Relaxed structures: Cu2ZnSnSe4

In Cu2ZnSnSe4, one Sn atom in 4 was replaced by Si, V or Pb. All runs used one cell of 32 atoms, in which the atoms and the lattice relaxed.

Si substituting for Sn in Cu2ZnSnSe4 (I-4), 1 in 4, relaxed in PBEsol (VASP):
{"group": "I-4", "cell": {"a": 7.968, "c": 22.412}, "sites": [["Cu", "4e", 0, 0, 0.2451], ["Cu", "4f", 0, 0.5, 0.5], ["Cu", "8g", 0.2441, 0.7552, 0.6229], ["Se", "8g", 0.004, 0.7566, 0.5585], ["Se", "8g", 0.0048, 0.2401, 0.819], ["Se", "8g", 0.0053, 0.734, 0.0655], ["Se", "8g", 0.0056, 0.2301, 0.3138], ["Si", "2b", 0, 0, 0.5], ["Sn", "2a", 0, 0, 0], ["Sn", "2c", 0, 0.5, 0.25], ["Sn", "2d", 0, 0.5, 0.75], ["Zn", "8g", 0.244, 0.7543, 0.3767]]}

V substituting for Sn in Cu2ZnSnSe4 (I-4), 1 in 4, spin-polarized, relaxed in PBEsol (VASP):
{"group": "I-4", "cell": {"a": 7.965, "c": 22.473}, "sites": [["Cu", "4e", 0, 0, 0.2477], ["Cu", "4f", 0, 0.5, 0.5015], ["Cu", "8g", 0.2444, 0.7522, 0.6228], ["Se", "8g", 0.0038, 0.7531, 0.5594], ["Se", "8g", 0.005, 0.7335, 0.0652], ["Se", "8g", 0.0051, 0.2318, 0.3149], ["Se", "8g", 0.0055, 0.2372, 0.8176], ["Sn", "2a", 0, 0, 0], ["Sn", "2c", 0, 0.5, 0.25], ["Sn", "2d", 0, 0.5, 0.75], ["V", "2b", 0, 0, 0.5], ["Zn", "8g", 0.2448, 0.2481, 0.6234]]}

Pb substituting for Sn in Cu2ZnSnSe4 (I-4), 1 in 4, relaxed in PBEsol (VASP):
{"group": "I-4", "cell": {"a": 8.038, "c": 22.691}, "sites": [["Cu", "4e", 0, 0, 0.2524], ["Cu", "4f", 0, 0.5, 0.5001], ["Cu", "8g", 0.2476, 0.2497, 0.8743], ["Pb", "2b", 0, 0, 0.5], ["Se", "8g", 0.0044, 0.2367, 0.3162], ["Se", "8g", 0.005, 0.7239, 0.5683], ["Se", "8g", 0.0051, 0.7349, 0.0654], ["Se", "8g", 0.0054, 0.2315, 0.8135], ["Sn", "2a", 0, 0, 0], ["Sn", "2c", 0, 0.5, 0.25], ["Sn", "2d", 0, 0.5, 0.75], ["Zn", "8g", 0.2466, 0.7507, 0.8746]]}
